Relaxed structures: Nb2MnPd9

In Nb2MnPd9, every Nb atom was replaced by V, Ta or W. Each began in the structure of Nb2MnPd9, and the atoms and the lattice relaxed within its symmetry.

Nb2MnPd9 (P4/mmm), spin-polarized, relaxed in PBEsol:
{"group": "P4/mmm", "cell": {"a": 3.899, "c": 11.699}, "sites": [["Mn", "1a", 0, 0, 0], ["Nb", "2g", 0, 0, 0.3259], ["Pd", "1c", 0.5, 0.5, 0], ["Pd", "2e", 0, 0.5, 0.5], ["Pd", "2h", 0.5, 0.5, 0.3357], ["Pd", "4i", 0, 0.5, 0.1689]]}

Nb2MnPd9 (P4/mmm), spin-polarized, relaxed in r2SCAN+rVV10:
{"group": "P4/mmm", "cell": {"a": 3.912, "c": 11.762}, "sites": [["Mn", "1a", 0, 0, 0], ["Nb", "2g", 0, 0, 0.326], ["Pd", "1c", 0.5, 0.5, 0], ["Pd", "2e", 0, 0.5, 0.5], ["Pd", "2h", 0.5, 0.5, 0.3364], ["Pd", "4i", 0, 0.5, 0.1698]]}

Nb2MnPd9 (P4/mmm), spin-polarized, relaxed in HSE06:
{"group": "P4/mmm", "cell": {"a": 3.921, "c": 11.837}, "sites": [["Mn", "1a", 0, 0, 0], ["Nb", "2g", 0, 0, 0.3262], ["Pd", "1c", 0.5, 0.5, 0], ["Pd", "2e", 0, 0.5, 0.5], ["Pd", "2h", 0.5, 0.5, 0.3379], ["Pd", "4i", 0, 0.5, 0.1727]]}

V2MnPd9 (P4/mmm), spin-polarized, relaxed in PBEsol:
{"group": "P4/mmm", "cell": {"a": 3.837, "c": 11.545}, "sites": [["Mn", "1a", 0, 0, 0], ["Pd", "1c", 0.5, 0.5, 0], ["Pd", "2e", 0, 0.5, 0.5], ["Pd", "2h", 0.5, 0.5, 0.3362], ["Pd", "4i", 0, 0.5, 0.1722], ["V", "2g", 0, 0, 0.3286]]}

V2MnPd9 (P4/mmm), spin-polarized, relaxed in r2SCAN+rVV10:
{"group": "P4/mmm", "cell": {"a": 3.851, "c": 11.679}, "sites": [["Mn", "1a", 0, 0, 0], ["Pd", "1c", 0.5, 0.5, 0], ["Pd", "2e", 0, 0.5, 0.5], ["Pd", "2h", 0.5, 0.5, 0.3361], ["Pd", "4i", 0, 0.5, 0.1715], ["V", "2g", 0, 0, 0.329]]}

V2MnPd9 (P4/mmm), spin-polarized, relaxed in HSE06:
{"group": "P4/mmm", "cell": {"a": 3.908, "c": 11.777}, "sites": [["Mn", "1a", 0, 0, 0], ["Pd", "1c", 0.5, 0.5, 0], ["Pd", "2e", 0, 0.5, 0.5], ["Pd", "2h", 0.5, 0.5, 0.3367], ["Pd", "4i", 0, 0.5, 0.1718], ["V", "2g", 0, 0, 0.3294]]}

Ta2MnPd9 (P4/mmm), spin-polarized, relaxed in r2SCAN+rVV10:
{"group": "P4/mmm", "cell": {"a": 3.91, "c": 11.747}, "sites": [["Mn", "1a", 0, 0, 0], ["Pd", "1c", 0.5, 0.5, 0], ["Pd", "2e", 0, 0.5, 0.5], ["Pd", "2h", 0.5, 0.5, 0.337], ["Pd", "4i", 0, 0.5, 0.1707], ["Ta", "2g", 0, 0, 0.3256]]}

Ta2MnPd9 (P4/mmm), spin-polarized, relaxed in HSE06:
{"group": "P4/mmm", "cell": {"a": 3.923, "c": 11.823}, "sites": [["Mn", "1a", 0, 0, 0], ["Pd", "1c", 0.5, 0.5, 0], ["Pd", "2e", 0, 0.5, 0.5], ["Pd", "2h", 0.5, 0.5, 0.3386], ["Pd", "4i", 0, 0.5, 0.1734], ["Ta", "2g", 0, 0, 0.3254]]}

W2MnPd9 (P4/mmm), spin-polarized, relaxed in PBEsol:
{"group": "P4/mmm", "cell": {"a": 3.867, "c": 11.709}, "sites": [["Mn", "1a", 0, 0, 0], ["Pd", "1c", 0.5, 0.5, 0], ["Pd", "2e", 0, 0.5, 0.5], ["Pd", "2h", 0.5, 0.5, 0.3364], ["Pd", "4i", 0, 0.5, 0.1705], ["W", "2g", 0, 0, 0.3268]]}

W2MnPd9 (P4/mmm), spin-polarized, relaxed in r2SCAN+rVV10:
{"group": "P4/mmm", "cell": {"a": 3.882, "c": 11.762}, "sites": [["Mn", "1a", 0, 0, 0], ["Pd", "1c", 0.5, 0.5, 0], ["Pd", "2e", 0, 0.5, 0.5], ["Pd", "2h", 0.5, 0.5, 0.3364], ["Pd", "4i", 0, 0.5, 0.1714], ["W", "2g", 0, 0, 0.3271]]}

W2MnPd9 (P4/mmm), spin-polarized, relaxed in HSE06:
{"group": "P4/mmm", "cell": {"a": 3.893, "c": 11.853}, "sites": [["Mn", "1a", 0, 0, 0], ["Pd", "1c", 0.5, 0.5, 0], ["Pd", "2e", 0, 0.5, 0.5], ["Pd", "2h", 0.5, 0.5, 0.3374], ["Pd", "4i", 0, 0.5, 0.1739], ["W", "2g", 0, 0, 0.327]]}

V2MnPd9 (P4/mmm), held on the lattice of Nb2MnPd9, spin-polarized, relaxed in r2SCAN:
{"group": "P4/mmm", "cell": {"a": 3.927, "c": 11.813}, "sites": [["Mn", "1a", 0, 0, 0], ["Pd", "1c", 0.5, 0.5, 0], ["Pd", "2e", 0, 0.5, 0.5], ["Pd", "2h", 0.5, 0.5, 0.3366], ["Pd", "4i", 0, 0.5, 0.1724], ["V", "2g", 0, 0, 0.3286]]}

V2MnPd9 (P4/mmm), held on the lattice of Nb2MnPd9, spin-polarized, relaxed in PBEsol:
{"group": "P4/mmm", "cell": {"a": 3.899, "c": 11.699}, "sites": [["Mn", "1a", 0, 0, 0], ["Pd", "1c", 0.5, 0.5, 0], ["Pd", "2e", 0, 0.5, 0.5], ["Pd", "2h", 0.5, 0.5, 0.3368], ["Pd", "4i", 0, 0.5, 0.1735], ["V", "2g", 0, 0, 0.3282]]}

V2MnPd9 (P4/mmm), held on the lattice of Nb2MnPd9, spin-polarized, relaxed in r2SCAN+rVV10:
{"group": "P4/mmm", "cell": {"a": 3.913, "c": 11.761}, "sites": [["Mn", "1a", 0, 0, 0], ["Pd", "1c", 0.5, 0.5, 0], ["Pd", "2e", 0, 0.5, 0.5], ["Pd", "2h", 0.5, 0.5, 0.3364], ["Pd", "4i", 0, 0.5, 0.1722], ["V", "2g", 0, 0, 0.3288]]}

V2MnPd9 (P4/mmm), held on the lattice of Nb2MnPd9, spin-polarized, relaxed in HSE06:
{"group": "P4/mmm", "cell": {"a": 3.921, "c": 11.838}, "sites": [["Mn", "1a", 0, 0, 0], ["Pd", "1c", 0.5, 0.5, 0], ["Pd", "2e", 0, 0.5, 0.5], ["Pd", "2h", 0.5, 0.5, 0.3368], ["Pd", "4i", 0, 0.5, 0.1721], ["V", "2g", 0, 0, 0.3293]]}
